Relaxed structures: Y4Au5In

One point defect at a time was put into Y4Au5In: Y vacancy (14-fold site); Y-on-Au antisite (next to 6 Au and 8 Y). The perfect cell has 40 atoms. Its lattice was held, and the atoms relaxed.

A neutral Y-on-Au antisite (next to 6 Au and 8 Y) in Y4Au5In (P4/mmm), 40-atom cell, relaxed in r2SCAN:
{"group": "I4mm", "cell": {"a": 7.162, "c": 35.156}, "sites": [["Au", "2a", 0, 0, 0.0497], ["Au", "2a", 0, 0, 0.1446], ["Au", "2a", 0, 0, 0.2612], ["Au", "2a", 0, 0, 0.4437], ["Au", "2a", 0, 0, 0.5501], ["Au", "2a", 0, 0, 0.6496], ["Au", "2a", 0, 0, 0.7435], ["Au", "2a", 0, 0, 0.8517], ["Au", "2a", 0, 0, 0.9582], ["Au", "4b", 0, 0.5, 0.0502], ["Au", "4b", 0, 0.5, 0.1475], ["Au", "4b", 0, 0.5, 0.2474], ["Au", "4b", 0, 0.5, 0.3528], ["Au", "4b", 0, 0.5, 0.4523], ["In", "8c", 0.2429, 0.2429, 0.501], ["Y", "2a", 0, 0, 0.3504], ["Y", "8c", 0.2377, 0.2377, 0.7985], ["Y", "8c", 0.2387, 0.2387, 0.9069], ["Y", "8c", 0.2457, 0.2457, 0.1971], ["Y", "8c", 0.2491, 0.2491, 0.5957]]}

A neutral Y-on-Au antisite (next to 6 Au and 8 Y) in Y4Au5In (P4/mmm), 40-atom cell, relaxed in PBEsol:
{"group": "I4mm", "cell": {"a": 7.085, "c": 34.844}, "sites": [["Au", "2a", 0, 0, 0.0494], ["Au", "2a", 0, 0, 0.1441], ["Au", "2a", 0, 0, 0.2594], ["Au", "2a", 0, 0, 0.4457], ["Au", "2a", 0, 0, 0.5494], ["Au", "2a", 0, 0, 0.6499], ["Au", "2a", 0, 0, 0.7433], ["Au", "2a", 0, 0, 0.8525], ["Au", "2a", 0, 0, 0.9578], ["Au", "4b", 0, 0.5, 0.0498], ["Au", "4b", 0, 0.5, 0.1475], ["Au", "4b", 0, 0.5, 0.2477], ["Au", "4b", 0, 0.5, 0.3531], ["Au", "4b", 0, 0.5, 0.4527], ["In", "8c", 0.2441, 0.2441, 0.5009], ["Y", "2a", 0, 0, 0.3496], ["Y", "8c", 0.2382, 0.2382, 0.7987], ["Y", "8c", 0.2405, 0.2405, 0.9066], ["Y", "8c", 0.2452, 0.2452, 0.1973], ["Y", "8c", 0.2486, 0.2486, 0.5958]]}
